Crystal record: RbPTe3 (Immm)

This crystal was built from RbPS3 (Immm) by replacing S by Te.

How was it computed?
The geometry is from PBEsol (our DFT code, 420 eV cutoff) under symmetry constraints.

Computing times, on virtual CPUs of a shared AMD EPYC server
Method | k-points | One run
PBEsol (our DFT code) | 6×6×6 | 73 s on 1 CPU
HSEsol (our DFT code) | 3×3×3 | 44 s on 2 CPUs
HSE06 (VASP) | 3×3×3 | not given
One run is the wall time to compute the 10-atom cell from scratch, at fixed geometry with those k-points, plus any analysis of its bands, orbitals and charges, which differs between methods.

The cell's proportions changed by 33% as it relaxed. A machine-learned potential finds that this structure, once disturbed, distorts and gains at least 64 meV per atom. The formation energy's elemental references include orthorhombic P. The density of states is a broadened average over interpolated bands, and can be 20% or more from the value at the Fermi level itself.

What does the calculation predict?
Property | PBEsol
Formation energy (eV/atom) | −0.223
Volume per atom (Å³) | 32.20
Density of states at E_F (states/eV per atom) | 0.40
Highest phonon at Γ (cm⁻¹) | 316

It has no band gap in PBEsol, and the states at the Fermi level are mainly Te p. r2SCAN in our DFT code has no result, as it relaxes the crystal to another structure. SCAN+rVV10 in the program VASP has no result, as it relaxes the crystal to another structure.

What is known of its stability?
At 0 K, PBEsol finds a vibration that is very soft or unstable.

Where are the atoms?
The crystal is orthorhombic, Immm (No. 71), with a = 7.527 Å, b = 7.839 Å, c = 10.915 Å. Its sites are P 4i (0, 0, 0.3449); Te 4f (0.238, 1/2, 0), 8l (0, 0.266, 0.2229); Rb 4e (0.258, 0, 0).